Relaxed structures: Ga3PAsSb

Films of Ga3PAsSb with (11-20) faces were cut to different thicknesses. Each has the bulk's composition, and bare surfaces. Indices refer to the conventional cell of the ordered crystal (P3m1). The in-plane lattice was held at the bulk's, and all atoms relaxed.

The (11-20) surface of Ga3PAsSb (P3m1), 6.2 Å film, relaxed in PBE (VASP):
18
Lattice="10.1145 0 0 0 7.1348 0 0 0 17.1192" pbc="T T F"
Sb 5.969 5.857 6.059
As 2.407 3.557 6.293
P 9.35 1.222 6.451
Ga 7.033 1.027 6.801
Ga 3.407 5.751 6.874
Ga 0.055 3.383 6.99
As 2.375 0.151 8.56
Ga 9.958 0.161 8.56
Ga 3.059 2.605 8.56
Sb 5.771 2.572 8.56
P 9.189 4.936 8.56
Ga 6.764 5.057 8.56
Ga 0.055 3.383 10.129
Ga 3.407 5.751 10.245
Ga 7.033 1.027 10.318
P 9.35 1.222 10.669
As 2.407 3.557 10.826
Sb 5.969 5.857 11.06

The (11-20) surface of Ga3PAsSb (P3m1), 8.2 Å film, relaxed in PBE (VASP):
24
Lattice="10.1145 0 0 0 7.1348 0 0 0 19.1788" pbc="T T F"
Sb 5.933 5.886 5.934
As 2.425 3.541 6.314
P 9.364 1.222 6.492
Ga 7.057 0.956 6.867
Ga 3.434 5.712 6.963
Ga 0.113 3.348 7.134
Ga 6.827 4.94 8.312
Ga 9.977 0.095 8.516
Ga 3.169 2.492 8.465
As 2.378 0.1 8.614
Sb 5.85 2.495 8.617
P 9.218 4.887 8.624
P 9.218 1.32 10.554
As 2.378 3.667 10.565
Sb 5.85 6.063 10.562
Ga 9.977 3.662 10.663
Ga 3.169 6.059 10.714
Ga 6.827 1.373 10.867
Ga 0.113 6.915 12.044
Ga 3.434 2.145 12.216
Ga 7.057 4.523 12.312
P 9.364 4.789 12.687
As 2.425 7.109 12.865
Sb 5.933 2.318 13.245
